Crystal record: Co3Au3Sn2 (P-6m2)

The starting structure is that of Ni3Sn (P6_3/mmc), with Ni replaced by equal parts of Co and Au in one ordered arrangement.

Method
PBEsol: plane-wave DFT (VASP), gave the structure
PET-OMat-S: machine-learned potential, relaxed for itself
MS2: meta-GGA DFT (VASP), at the PBEsol geometry

Computing times, on virtual CPUs of a shared server
Method | k-points | One run
PBEsol (VASP) | 8×8×10 | 3.3 min on 2 CPUs
MS2 (VASP) | 8×8×10 | 4.2 min on 8 CPUs
PET-OMat-S | n/a | under 1 s on 1 CPU
One run is the wall time to compute the 8-atom cell from scratch, at fixed geometry with those k-points, plus any analysis of its bands, orbitals and charges, which differs between methods.

A machine-learned potential finds that this structure, once disturbed, distorts and gains at least 15 meV per atom. The density of states is a broadened average over interpolated bands, and can be 20% or more from the value at the Fermi level itself. Bulk Co3Au3Sn2 was computed with parallel spins. At its relaxed geometry under PBEsol, the lower of two antiparallel starts ends within 15 meV per magnetic atom, so the true order is left open.

Structure
The crystal is hexagonal (P-6m2). Its primitive cell in POSCAR format:
Co3Au3Sn2
1.0
-2.8973 5.0183 0
-2.8973 -5.0183 0
0 0 4.2888
Co Sn Au
3 2 3
Direct
0.8432 0.1568 0.5
0.3136 0.1568 0.5
0.8432 0.6864 0.5
0 0 0
0.3333 0.6667 0.5
0.5086 0.0173 0
0.9827 0.4914 0
0.5086 0.4914 0

Properties
Property | Method and value
Formation energy (eV/atom) | PBEsol gives 0.174, PET-OMat-S gives 0.182
Spin moment per atom (μB) | PBEsol gives 0.40, MS2 gives 0.65
Volume per atom (Å³) | PBEsol gives 15.59, PET-OMat-S gives 16.41
Bulk modulus (GPa) | PET-OMat-S gives 110
Density of states at E_F (states/eV per atom) | PBEsol gives 1.11, MS2 gives 0.55

It has no band gap in PBEsol, and the states at the Fermi level are mainly Co d.

Stability
At 0 K, PET-OMat-S finds it unstable, with imaginary vibration in a supercell of 64 atoms (down to 52i cm⁻¹). In PBEsol it is unstable against its elements.